Computed properties of RuCuAl2 (Amm2)

The starting structure is that of RuAl (Pm-3m), with 1/2 of the Ru replaced by Cu in one ordered arrangement.

The geometry is from PBEsol (VASP, 500 eV cutoff) under symmetry constraints. Values from the machine-learned potential PET-OMat-S follow a separate relaxation.

Computing times, on virtual CPUs of a shared server
Method | k-points | One run
PBEsol (VASP) | 10×5×5 | 3.3 min on 4 CPUs
PET-OMat-S | n/a | under 1 s on 1 CPU
One run is the wall time to compute the 12-atom cell from scratch, at fixed geometry with those k-points, plus any analysis of its bands, orbitals and charges, which differs between methods.

The density of states is a broadened average over interpolated bands, and can be 20% or more from the value at the Fermi level itself. The k-mesh alone can make changes of about 3% in the density of states, so its trend here is hardly resolved.

Property | Method and value
Formation energy (eV/atom) | PBEsol gives −0.500, PET-OMat-S gives −0.501
Volume per atom (Å³) | PBEsol gives 13.08, PET-OMat-S gives 13.45
Bulk modulus (GPa) | PET-OMat-S gives 152
Density of states within 0.4 eV of E_F (states/eV per atom) | PBEsol gives 0.34

It has no band gap in PBEsol.

At 0 K, PET-OMat-S finds no imaginary vibration in a supercell of 48 atoms.

The crystal is orthorhombic (Amm2). Its primitive cell in POSCAR format:
RuCuAl2
1.0
0 3.0273 0
-2.9766 0 8.7103
2.9766 0 8.7103
Al Cu Ru
6 3 3
Direct
0 0.5067 0.9866
0 0.667 0.1666
0 0.839 0.334
0 0.9866 0.5067
0 0.1666 0.667
0 0.334 0.839
0.5 0.0005 0.0005
0.5 0.3306 0.3306
0.5 0.5012 0.5012
0.5 0.8376 0.8376
0.5 0.1676 0.1676
0.5 0.6627 0.6627